Relaxed structures: HfTi2Zn3

In HfTi2Zn3, every Zn atom was replaced by Cu, Ga or In. Each began in the structure of HfTi2Zn3, and the atoms and the lattice relaxed within its symmetry.

HfTi2Zn3 (P-3m1), relaxed in PBEsol:
{"group": "P-3m1", "cell": {"a": 4.46, "c": 5.48}, "sites": [["Hf", "1a", 0, 0, 0], ["Ti", "2d", "1/3", "2/3", 0.3369], ["Zn", "1b", 0, 0, 0.5], ["Zn", "2d", "1/3", "2/3", 0.826]]}

HfTi2Zn3 (P-3m1), relaxed in r2SCAN+D3(BJ):
{"group": "P-3m1", "cell": {"a": 4.462, "c": 5.482}, "sites": [["Hf", "1a", 0, 0, 0], ["Ti", "2d", "1/3", "2/3", 0.3382], ["Zn", "1b", 0, 0, 0.5], ["Zn", "2d", "1/3", "2/3", 0.827]]}

HfTi2Cu3 (P-3m1), spin-polarized, unstable to distortion according to a learned potential, relaxed in PBEsol:
{"group": "P-3m1", "cell": {"a": 4.38, "c": 5.379}, "sites": [["Cu", "1b", 0, 0, 0.5], ["Cu", "2d", "1/3", "2/3", 0.8315], ["Hf", "1a", 0, 0, 0], ["Ti", "2d", "1/3", "2/3", 0.3449]]}

HfTi2Cu3 (P-3m1), spin-polarized, unstable to distortion according to a learned potential, relaxed in r2SCAN+D3(BJ):
{"group": "P-3m1", "cell": {"a": 4.39, "c": 5.365}, "sites": [["Cu", "1b", 0, 0, 0.5], ["Cu", "2d", "1/3", "2/3", 0.841], ["Hf", "1a", 0, 0, 0], ["Ti", "2d", "1/3", "2/3", 0.3493]]}

HfTi2Ga3 (P-3m1), unstable to distortion according to a learned potential, relaxed in PBEsol:
{"group": "P-3m1", "cell": {"a": 4.551, "c": 5.466}, "sites": [["Ga", "1b", 0, 0, 0.5], ["Ga", "2d", "1/3", "2/3", 0.773], ["Hf", "1a", 0, 0, 0], ["Ti", "2d", "1/3", "2/3", 0.2685]]}

HfTi2Ga3 (P-3m1), unstable to distortion according to a learned potential, relaxed in r2SCAN+D3(BJ):
{"group": "P-3m1", "cell": {"a": 4.553, "c": 5.467}, "sites": [["Ga", "1b", 0, 0, 0.5], ["Ga", "2d", "1/3", "2/3", 0.7754], ["Hf", "1a", 0, 0, 0], ["Ti", "2d", "1/3", "2/3", 0.2729]]}

HfTi2In3 (P-3m1), relaxed in PBEsol:
{"group": "P-3m1", "cell": {"a": 4.814, "c": 5.879}, "sites": [["Hf", "1a", 0, 0, 0], ["In", "1b", 0, 0, 0.5], ["In", "2d", "1/3", "2/3", 0.7653], ["Ti", "2d", "1/3", "2/3", 0.2412]]}

HfTi2In3 (P-3m1), relaxed in r2SCAN+D3(BJ):
{"group": "P-3m1", "cell": {"a": 4.825, "c": 5.883}, "sites": [["Hf", "1a", 0, 0, 0], ["In", "1b", 0, 0, 0.5], ["In", "2d", "1/3", "2/3", 0.7698], ["Ti", "2d", "1/3", "2/3", 0.2487]]}

HfTi2Cu3 (P-3m1), held on the lattice of HfTi2Zn3, spin-polarized, relaxed in r2SCAN:
{"group": "P-3m1", "cell": {"a": 4.491, "c": 5.517}, "sites": [["Cu", "1b", 0, 0, 0.5], ["Cu", "2d", "1/3", "2/3", 0.8445], ["Hf", "1a", 0, 0, 0], ["Ti", "2d", "1/3", "2/3", 0.3507]]}

HfTi2Cu3 (P-3m1), held on the lattice of HfTi2Zn3, spin-polarized, relaxed in PBEsol:
{"group": "P-3m1", "cell": {"a": 4.46, "c": 5.48}, "sites": [["Cu", "1b", 0, 0, 0.5], ["Cu", "2d", "1/3", "2/3", 0.8382], ["Hf", "1a", 0, 0, 0], ["Ti", "2d", "1/3", "2/3", 0.348]]}

HfTi2Cu3 (P-3m1), held on the lattice of HfTi2Zn3, spin-polarized, relaxed in r2SCAN+D3(BJ):
{"group": "P-3m1", "cell": {"a": 4.462, "c": 5.482}, "sites": [["Cu", "1b", 0, 0, 0.5], ["Cu", "2d", "1/3", "2/3", 0.843], ["Hf", "1a", 0, 0, 0], ["Ti", "2d", "1/3", "2/3", 0.3501]]}
